Relaxed structures: HfNi2Si2

A uniaxial stress strained HfNi2Si2 along [001]. Positive strain is tensile. The atoms and the rest of the lattice relaxed, so that the only stress is the imposed one.

HfNi2Si2 (I4/mmm), -2% uniaxial strain along [001], relaxed in PBEsol (VASP):
{"group": "I4/mmm", "cell": {"a": 3.742, "c": 9.412}, "sites": [["Hf", "2a", 0, 0, 0], ["Ni", "4d", 0, 0.5, 0.25], ["Si", "4e", 0, 0, 0.3791]]}

HfNi2Si2 (I4/mmm), -1% uniaxial strain along [001], relaxed in PBEsol (VASP):
{"group": "I4/mmm", "cell": {"a": 3.726, "c": 9.508}, "sites": [["Hf", "2a", 0, 0, 0], ["Ni", "4d", 0, 0.5, 0.25], ["Si", "4e", 0, 0, 0.3799]]}

HfNi2Si2 (I4/mmm), +1% uniaxial strain along [001], relaxed in PBEsol (VASP):
{"group": "I4/mmm", "cell": {"a": 3.696, "c": 9.7}, "sites": [["Hf", "2a", 0, 0, 0], ["Ni", "4d", 0, 0.5, 0.25], ["Si", "4e", 0, 0, 0.3815]]}

HfNi2Si2 (I4/mmm), +2% uniaxial strain along [001], relaxed in PBEsol (VASP):
{"group": "I4/mmm", "cell": {"a": 3.683, "c": 9.796}, "sites": [["Hf", "2a", 0, 0, 0], ["Ni", "4d", 0, 0.5, 0.25], ["Si", "4e", 0, 0, 0.3822]]}

HfNi2Si2 (I4/mmm), +2% uniaxial strain along [001], other dimensions held, relaxed in PBEsol (VASP):
{"group": "I4/mmm", "cell": {"a": 3.711, "c": 9.796}, "sites": [["Hf", "2a", 0, 0, 0], ["Ni", "4d", 0, 0.5, 0.25], ["Si", "4e", 0, 0, 0.3816]]}
